Relaxed structures: NiCu2Zn3

Films of NiCu2Zn3 with (10-10) faces were cut to different thicknesses. Each has the bulk's composition, and bare surfaces. Indices refer to the conventional cell of the ordered crystal (P-3m1). On the cubic axes of the simpler crystal in which Ni and Cu aren't told apart, (10-10) is of the type {211}. The in-plane lattice was held at the bulk's, and all atoms relaxed.

The (10-10) surface of NiCu2Zn3 (P-3m1), 3.5 Å film, relaxed in r2SCAN:
12
Lattice="4.102 0 0 0 9.9991 0 0 0 15.3602" pbc="T T F"
Zn 0 9.419 6.067
Zn 0 6.656 6.487
Cu 0 4.09 6.641
Zn 2.051 2.597 6.816
Ni 0 1.496 7.218
Cu 2.051 0 7.68
Cu 2.051 5 7.68
Ni 0 8.503 8.142
Zn 2.051 7.403 8.544
Cu 0 5.909 8.719
Zn 0 3.343 8.873
Zn 0 0.58 9.293

The (10-10) surface of NiCu2Zn3 (P-3m1), 3.5 Å film, relaxed in PBEsol:
12
Lattice="4.088 0 0 0 9.9687 0 0 0 15.3602" pbc="T T F"
Zn 0 9.404 6.065
Zn 0 6.631 6.486
Cu 0 4.076 6.64
Zn 2.044 2.594 6.829
Ni 0 1.498 7.226
Cu 2.044 0 7.68
Cu 2.044 4.984 7.68
Ni 0 8.47 8.134
Zn 2.044 7.374 8.531
Cu 0 5.893 8.72
Zn 0 3.338 8.874
Zn 0 0.564 9.295

The (10-10) surface of NiCu2Zn3 (P-3m1), 3.5 Å film, relaxed in r2SCAN+rVV10:
12
Lattice="4.0845 0 0 0 9.9578 0 0 0 15.3602" pbc="T T F"
Zn 0 9.362 6.058
Zn 0 6.633 6.492
Cu 0 4.07 6.64
Zn 2.042 2.582 6.819
Ni 0 1.474 7.216
Cu 2.042 0 7.68
Cu 2.042 4.979 7.68
Ni 0 8.483 8.144
Zn 2.042 7.376 8.542
Cu 0 5.887 8.72
Zn 0 3.325 8.868
Zn 0 0.595 9.302

The (10-10) surface of NiCu2Zn3 (P-3m1), 7.1 Å film, relaxed in r2SCAN:
24
Lattice="4.102 0 0 0 9.9991 0 0 0 18.9004" pbc="T T F"
Zn 0 0.672 6.725
Zn 0 5.756 6.679
Cu 0 3.264 6.852
Ni 0 8.245 6.909
Zn 2.051 7.11 7.446
Zn 2.051 2.08 7.484
Cu 2.051 4.552 7.513
Cu 2.051 9.546 7.557
Ni 0 1.819 8.986
Cu 0 6.854 9.037
Zn 0 4.297 9.083
Zn 0 9.309 9.065
Zn 2.051 0.691 9.835
Zn 2.051 5.702 9.818
Cu 2.051 3.145 9.863
Ni 2.051 8.18 9.915
Cu 0 0.453 11.344
Cu 0 5.447 11.387
Zn 0 7.919 11.417
Zn 0 2.889 11.454
Ni 2.051 1.754 11.991
Cu 2.051 6.735 12.049
Zn 2.051 4.243 12.222
Zn 2.051 9.327 12.176

The (10-10) surface of NiCu2Zn3 (P-3m1), 7.1 Å film, relaxed in PBEsol:
24
Lattice="4.088 0 0 0 9.9687 0 0 0 18.9004" pbc="T T F"
Zn 0 0.662 6.732
Zn 0 5.728 6.688
Cu 0 3.243 6.863
Ni 0 8.209 6.923
Zn 2.044 2.056 7.488
Cu 2.044 4.522 7.52
Zn 2.044 7.07 7.458
Cu 2.044 9.498 7.56
Ni 0 1.819 8.995
Cu 0 6.835 9.047
Zn 0 4.29 9.085
Zn 0 9.286 9.072
Zn 2.044 0.683 9.829
Zn 2.044 5.679 9.815
Cu 2.044 3.133 9.854
Ni 2.044 8.149 9.905
Cu 0 0.47 11.341
Zn 0 2.899 11.442
Cu 0 5.446 11.38
Zn 0 7.912 11.413
Ni 2.044 1.76 11.977
Cu 2.044 6.725 12.037
Zn 2.044 4.241 12.212
Zn 2.044 9.307 12.169

The (10-10) surface of NiCu2Zn3 (P-3m1), 7.1 Å film, relaxed in r2SCAN+rVV10:
24
Lattice="4.0845 0 0 0 9.9578 0 0 0 18.9004" pbc="T T F"
Zn 0 0.677 6.72
Zn 0 5.74 6.681
Cu 0 3.256 6.849
Ni 0 8.217 6.909
Zn 2.042 2.078 7.489
Cu 2.042 4.542 7.523
Zn 2.042 7.088 7.467
Cu 2.042 9.516 7.565
Ni 0 1.81 8.981
Cu 0 6.824 9.039
Zn 0 4.279 9.078
Zn 0 9.269 9.064
Zn 2.042 0.688 9.836
Zn 2.042 5.679 9.822
Cu 2.042 3.133 9.862
Ni 2.042 8.148 9.92
Cu 0 0.442 11.335
Zn 0 2.87 11.434
Cu 0 5.416 11.377
Zn 0 7.88 11.411
Ni 2.042 1.741 11.991
Cu 2.042 6.702 12.051
Zn 2.042 4.218 12.22
Zn 2.042 9.281 12.181

The (10-10) surface of NiCu2Zn3 (P-3m1), 10.6 Å film, relaxed in r2SCAN:
36
Lattice="4.102 0 0 0 9.9991 0 0 0 22.4407" pbc="T T F"
Zn 0 0.714 6.631
Zn 0 5.803 6.613
Cu 0 3.294 6.736
Ni 0 8.29 6.798
Zn 2.051 2.193 7.52
Cu 2.051 4.671 7.5
Zn 2.051 7.221 7.467
Cu 2.051 9.669 7.562
Ni 0 1.717 8.886
Zn 0 4.211 8.94
Cu 0 6.766 8.916
Zn 0 9.219 8.957
Zn 2.051 0.766 9.989
Cu 2.051 3.239 9.983
Zn 2.051 5.787 9.979
Ni 2.051 8.27 10.017
Cu 0 0 11.22
Zn 0 2.474 11.204
Cu 0 5 11.22
Zn 0 7.525 11.237
Ni 2.051 1.73 12.423
Zn 2.051 4.212 12.462
Cu 2.051 6.76 12.458
Zn 2.051 9.233 12.451
Zn 0 0.78 13.484
Cu 0 3.233 13.524
Zn 0 5.788 13.501
Ni 0 8.283 13.555
Cu 2.051 0.33 14.878
Cu 2.051 5.328 14.941
Zn 2.051 7.806 14.921
Zn 2.051 2.778 14.974
Ni 0 1.709 15.643
Cu 0 6.705 15.705
Zn 0 4.196 15.828
Zn 0 9.285 15.81

The (10-10) surface of NiCu2Zn3 (P-3m1), 10.6 Å film, relaxed in PBEsol:
36
Lattice="4.088 0 0 0 9.9687 0 0 0 22.4407" pbc="T T F"
Zn 0 0.698 6.647
Zn 0 5.765 6.626
Cu 0 3.264 6.755
Ni 0 8.246 6.817
Zn 2.044 2.156 7.529
Cu 2.044 4.627 7.508
Zn 2.044 7.167 7.479
Cu 2.044 9.608 7.569
Ni 0 1.714 8.902
Zn 0 4.202 8.948
Cu 0 6.746 8.926
Zn 0 9.194 8.966
Zn 2.044 0.756 9.991
Cu 2.044 3.221 9.982
Zn 2.044 5.761 9.98
Ni 2.044 8.235 10.016
Cu 0 0 11.22
Zn 0 2.469 11.206
Cu 0 4.984 11.22
Zn 0 7.5 11.235
Ni 2.044 1.734 12.424
Zn 2.044 9.213 12.449
Zn 2.044 4.208 12.461
Cu 2.044 6.747 12.458
Zn 0 0.775 13.475
Cu 0 3.223 13.515
Zn 0 5.767 13.492
Ni 0 8.255 13.538
Cu 2.044 0.361 14.872
Cu 2.044 5.342 14.933
Zn 2.044 7.813 14.912
Zn 2.044 2.801 14.962
Ni 0 1.723 15.624
Cu 0 6.704 15.686
Zn 0 4.203 15.815
Zn 0 9.271 15.794

The (10-10) surface of NiCu2Zn3 (P-3m1), 10.6 Å film, relaxed in r2SCAN+rVV10:
36
Lattice="4.0845 0 0 0 9.9578 0 0 0 22.4407" pbc="T T F"
Zn 0 0.746 6.631
Zn 0 5.811 6.61
Cu 0 3.315 6.735
Ni 0 8.288 6.801
Zn 2.042 2.223 7.537
Cu 2.042 4.693 7.52
Zn 2.042 7.23 7.491
Cu 2.042 9.674 7.587
Ni 0 1.711 8.891
Zn 0 4.197 8.945
Cu 0 6.736 8.918
Zn 0 9.184 8.964
Zn 2.042 0.77 9.999
Cu 2.042 3.233 9.99
Zn 2.042 5.768 9.985
Ni 2.042 8.241 10.02
Cu 0 0 11.22
Zn 0 2.465 11.206
Cu 0 4.979 11.22
Zn 0 7.492 11.234
Ni 2.042 1.717 12.421
Zn 2.042 9.188 12.441
Zn 2.042 4.189 12.455
Cu 2.042 6.725 12.45
Zn 0 0.774 13.477
Cu 0 3.221 13.523
Zn 0 5.761 13.495
Ni 0 8.247 13.55
Cu 2.042 0.284 14.854
Zn 2.042 2.728 14.949
Cu 2.042 5.264 14.921
Zn 2.042 7.735 14.904
Ni 0 1.67 15.64
Cu 0 6.643 15.705
Zn 0 4.146 15.831
Zn 0 9.212 15.81
